Mg3Ga2O6 (R3m)

Mg3Ga2O6 was modelled from Mg3In2O6 (R3m; itself made from Zn3In2O6 by substitution) by replacing In by Ga.

We optimised the atoms and lattice with plane-wave r2SCAN in our DFT code, keeping the symmetry. We then ran G0W0@HSE06 (VASP) on the result.

Computing times, on virtual CPUs of a shared AMD EPYC server
Method | k-points | One run
r2SCAN (our DFT code) | 8×8×8 | 94 s on 1 CPU
r2SCAN (VASP) | 8×8×8 | not given
r2SCAN+D3(BJ)-ATM (our DFT code) | 8×8×8 | 51 s on 1 CPU
CAM-B3LYP (VASP) | 4×4×4 | not given
HSE06 (VASP) | 4×4×4 | not given
G0W0@HSE06 (VASP) | 3×3×3 | not given
evGW0@r2SCAN (VASP) | 3×3×3 | not given
One run is the wall time to compute the 11-atom cell from scratch, at fixed geometry with those k-points, plus any analysis of its bands, orbitals and charges, which differs between methods.

The G0W0@HSE06 gap is rough, as its basis and k-mesh aren't fully converged. For the thermal conductivity, force constants were fitted to randomly displaced supercells, with k-meshes of their own, for the phonons' Boltzmann equation with three-phonon, four-phonon and isotope scattering. The crystal is perfect, ordered and at its 0 K volume, and conduction and scattering by electrons are left out. With r2SCAN or PBEsol, half of about 90 measured crystals came within a fifth and nine in ten within a factor of 2, not counting the softest and most anharmonic, for which no value is given. Heat that tunnels between modes is added, by Wigner's formula. Where vibrations are sensitive to thermal motion, as here, PBEsol has typically come out a sixth too low. A learned potential lacks long-range dipole forces, and is typically 10 to 25% from DFT.

data_Mg3Ga2O6
_symmetry_space_group_name_H-M 'R3m'
_symmetry_Int_Tables_number 160
_cell_length_a 3.216
_cell_length_b 3.216
_cell_length_c 40.673
_cell_angle_alpha 90
_cell_angle_beta 90
_cell_angle_gamma 120
loop_
_atom_site_label
_atom_site_fract_x
_atom_site_fract_y
_atom_site_fract_z
O1 0 0 0.088
O2 0 0 0.9141
O3 0 0 0.8032
O4 0 0 0.1848
O5 0 0 0.6917
O6 0 0 0.3116
Mg1 0 0 0.74
Mg2 0 0 0.2631
Mg3 0 0 0.8657
Ga1 0 0 0.0015
Ga2 0 0 0.1363

Method | Band gap (eV) | Formation energy (eV/atom) | Volume per atom (Å³) | Mean lattice thermal conductivity at 300 K (W/(m K))
r2SCAN | 3.25 | −2.476 | 11.04 | 6.97
G0W0@HSE06 | 5.06 | n/a | n/a | n/a

In r2SCAN the gap is indirect; the valence edge is mainly O p; the conduction edge is mainly Ga s and O s. In VASP, r2SCAN gives a mean lattice thermal conductivity at 300 K of 7.80 W/(m K). The self-consistent evGW0@r2SCAN in the program VASP gives a band gap of 4.78 eV. CAM-B3LYP typically makes a semiconductor's gap 2.5 eV too wide. The hybrid CAM-B3LYP in the program VASP disagrees on the band gap, giving 8.54 eV.

At 0 K, r2SCAN finds no imaginary vibration at the zone centre.